Relaxed structures: In5GaP4As2

In In5GaP4As2, a fraction x of the In atoms was replaced by Al. Every composition used one cell of 12 atoms with 5 of these sites, and the atoms and the lattice relaxed.

In5GaP4As2 (Cm), relaxed in PBEsol (VASP):
{"group": "Cm", "cell": {"a": 21.567, "b": 4.158, "c": 7.198, "beta": 109.43}, "sites": [["As", "2a", 0.2915, 0, 0.9537], ["As", "2a", 0.4632, 0.5, 0.3117], ["Ga", "2a", 0.0024, 0.5, 0.5085], ["In", "2a", 0.0004, 0, 0.9951], ["In", "2a", 0.1626, 0, 0.8268], ["In", "2a", 0.1644, 0.5, 0.3346], ["In", "2a", 0.3339, 0.5, 0.1763], ["In", "2a", 0.3363, 0, 0.6589], ["P", "2a", 0.1187, 0.5, 0.6198], ["P", "2a", 0.1251, 0, 0.1257], ["P", "2a", 0.2897, 0.5, 0.46], ["P", "2a", 0.4617, 0, 0.7789]]}

In5GaP4As2 (Cm), relaxed in r2SCAN (VASP):
{"group": "Cm", "cell": {"a": 21.648, "b": 4.172, "c": 7.226, "beta": 109.41}, "sites": [["As", "2a", 0.2915, 0, 0.9539], ["As", "2a", 0.4632, 0.5, 0.3116], ["Ga", "2a", 0.0023, 0.5, 0.5084], ["In", "2a", 0.0006, 0, 0.9953], ["In", "2a", 0.1626, 0, 0.8268], ["In", "2a", 0.1645, 0.5, 0.3347], ["In", "2a", 0.3339, 0.5, 0.176], ["In", "2a", 0.3362, 0, 0.6593], ["P", "2a", 0.1186, 0.5, 0.6195], ["P", "2a", 0.1252, 0, 0.1257], ["P", "2a", 0.2899, 0.5, 0.4599], ["P", "2a", 0.4616, 0, 0.7789]]}

AlIn4GaP4As2 (Cm), relaxed in HSE06 (VASP):
{"group": "Cm", "cell": {"a": 21.417, "b": 4.117, "c": 7.131, "beta": 109.42}, "sites": [["Al", "2a", 0.4987, 0.5, 0.9919], ["As", "2a", 0.0348, 0, 0.3679], ["As", "2a", 0.2098, 0.5, 0.3743], ["Ga", "2a", 0.4978, 0, 0.5032], ["In", "2a", 0.162, 0.5, 0.9888], ["In", "2a", 0.1645, 0, 0.5051], ["In", "2a", 0.3368, 0, 0.0038], ["In", "2a", 0.3388, 0.5, 0.5056], ["P", "2a", 0.0344, 0.5, 0.8668], ["P", "2a", 0.2097, 0, 0.8792], ["P", "2a", 0.3812, 0, 0.3812], ["P", "2a", 0.3816, 0.5, 0.8821]]}

AlIn4GaP4As2 (Cm), relaxed in PBEsol (VASP):
{"group": "Cm", "cell": {"a": 21.346, "b": 4.108, "c": 7.111, "beta": 109.4}, "sites": [["Al", "2a", 0.001, 0, 0.0084], ["As", "2a", 0.2903, 0, 0.6261], ["As", "2a", 0.4654, 0.5, 0.6318], ["Ga", "2a", 0.0021, 0.5, 0.4965], ["In", "2a", 0.1612, 0, 0.4944], ["In", "2a", 0.1632, 0.5, 0.9958], ["In", "2a", 0.3356, 0.5, 0.4942], ["In", "2a", 0.3382, 0, 0.012], ["P", "2a", 0.1185, 0, 0.1179], ["P", "2a", 0.1187, 0.5, 0.6185], ["P", "2a", 0.2901, 0.5, 0.1202], ["P", "2a", 0.4658, 0, 0.1342]]}

AlIn4GaP4As2 (Cm), relaxed in r2SCAN (VASP):
{"group": "Cm", "cell": {"a": 21.423, "b": 4.119, "c": 7.133, "beta": 109.39}, "sites": [["Al", "2a", 0.0013, 0, 0.0083], ["As", "2a", 0.2902, 0, 0.6258], ["As", "2a", 0.4654, 0.5, 0.6323], ["Ga", "2a", 0.0021, 0.5, 0.4966], ["In", "2a", 0.1612, 0, 0.4944], ["In", "2a", 0.1632, 0.5, 0.996], ["In", "2a", 0.3356, 0.5, 0.4948], ["In", "2a", 0.3382, 0, 0.0114], ["P", "2a", 0.1183, 0, 0.1178], ["P", "2a", 0.1185, 0.5, 0.6185], ["P", "2a", 0.2902, 0.5, 0.1207], ["P", "2a", 0.4659, 0, 0.1334]]}

Al3In2GaP4As2 (Cm), relaxed in PBEsol (VASP):
{"group": "Cm", "cell": {"a": 20.836, "b": 4.012, "c": 6.932, "beta": 109.33}, "sites": [["Al", "2a", 0.0009, 0, 0.0073], ["Al", "2a", 0.1622, 0, 0.4949], ["Al", "2a", 0.3335, 0.5, 0.4959], ["As", "2a", 0.2879, 0, 0.6077], ["As", "2a", 0.4597, 0.5, 0.6263], ["Ga", "2a", 0.0024, 0.5, 0.4967], ["In", "2a", 0.1647, 0.5, 0.9996], ["In", "2a", 0.3368, 0, 0.0056], ["P", "2a", 0.1202, 0, 0.1344], ["P", "2a", 0.1234, 0.5, 0.6109], ["P", "2a", 0.293, 0.5, 0.1388], ["P", "2a", 0.4654, 0, 0.132]]}

Al3In2GaP4As2 (Cm), relaxed in r2SCAN (VASP):
{"group": "Cm", "cell": {"a": 20.876, "b": 4.016, "c": 6.948, "beta": 109.36}, "sites": [["Al", "2a", 0.001, 0, 0.0075], ["Al", "2a", 0.1624, 0, 0.4944], ["Al", "2a", 0.3334, 0.5, 0.4959], ["As", "2a", 0.2879, 0, 0.6071], ["As", "2a", 0.4595, 0.5, 0.627], ["Ga", "2a", 0.0023, 0.5, 0.4967], ["In", "2a", 0.1647, 0.5, 0.9996], ["In", "2a", 0.3367, 0, 0.0052], ["P", "2a", 0.12, 0, 0.1348], ["P", "2a", 0.1236, 0.5, 0.6103], ["P", "2a", 0.2932, 0.5, 0.14], ["P", "2a", 0.4654, 0, 0.1315]]}

Al4InGaP4As2 (Cm), relaxed in PBEsol (VASP):
{"group": "Cm", "cell": {"a": 20.567, "b": 3.963, "c": 6.858, "beta": 109.36}, "sites": [["Al", "2a", 0.0008, 0, 0.9923], ["Al", "2a", 0.1636, 0.5, 0.9917], ["Al", "2a", 0.1667, 0, 0.5047], ["Al", "2a", 0.3362, 0.5, 0.5025], ["As", "2a", 0.0402, 0, 0.3733], ["As", "2a", 0.2093, 0.5, 0.3736], ["Ga", "2a", 0.4991, 0, 0.5075], ["In", "2a", 0.3335, 0, 0.0019], ["P", "2a", 0.0413, 0.5, 0.8749], ["P", "2a", 0.2024, 0, 0.8705], ["P", "2a", 0.3773, 0, 0.3923], ["P", "2a", 0.3795, 0.5, 0.8648]]}

Al5GaP4As2 (Cm), relaxed in HSE06 (VASP):
{"group": "Cm", "cell": {"a": 20.339, "b": 3.916, "c": 6.78, "beta": 109.44}, "sites": [["Al", "2a", 0.001, 0, 0.0073], ["Al", "2a", 0.1641, 0, 0.4973], ["Al", "2a", 0.166, 0.5, 0.9991], ["Al", "2a", 0.3318, 0.5, 0.4907], ["Al", "2a", 0.3347, 0, 0.0086], ["As", "2a", 0.291, 0, 0.6264], ["As", "2a", 0.4587, 0.5, 0.6253], ["Ga", "2a", 0.0023, 0.5, 0.497], ["P", "2a", 0.125, 0, 0.1247], ["P", "2a", 0.1255, 0.5, 0.6253], ["P", "2a", 0.2907, 0.5, 0.1217], ["P", "2a", 0.4591, 0, 0.1265]]}

Al5GaP4As2 (Cm), relaxed in PBEsol (VASP):
{"group": "Cm", "cell": {"a": 20.328, "b": 3.917, "c": 6.777, "beta": 109.42}, "sites": [["Al", "2a", 0.001, 0, 0.0079], ["Al", "2a", 0.1639, 0, 0.4972], ["Al", "2a", 0.1659, 0.5, 0.9986], ["Al", "2a", 0.3317, 0.5, 0.49], ["Al", "2a", 0.335, 0, 0.0094], ["As", "2a", 0.291, 0, 0.6268], ["As", "2a", 0.4588, 0.5, 0.6251], ["Ga", "2a", 0.0024, 0.5, 0.4971], ["P", "2a", 0.1251, 0, 0.1246], ["P", "2a", 0.1252, 0.5, 0.6249], ["P", "2a", 0.2906, 0.5, 0.1208], ["P", "2a", 0.4593, 0, 0.1277]]}

Al5GaP4As2 (Cm), relaxed in r2SCAN (VASP):
{"group": "Cm", "cell": {"a": 20.335, "b": 3.917, "c": 6.779, "beta": 109.43}, "sites": [["Al", "2a", 0.1652, 0.5, 0.9915], ["Al", "2a", 0.1682, 0, 0.5095], ["Al", "2a", 0.3339, 0, 0.0011], ["Al", "2a", 0.3361, 0.5, 0.5026], ["Al", "2a", 0.4989, 0.5, 0.9923], ["As", "2a", 0.0413, 0, 0.3744], ["As", "2a", 0.209, 0.5, 0.3738], ["Ga", "2a", 0.4978, 0, 0.503], ["P", "2a", 0.0408, 0.5, 0.8732], ["P", "2a", 0.2092, 0, 0.8785], ["P", "2a", 0.3747, 0, 0.3749], ["P", "2a", 0.3749, 0.5, 0.8752]]}
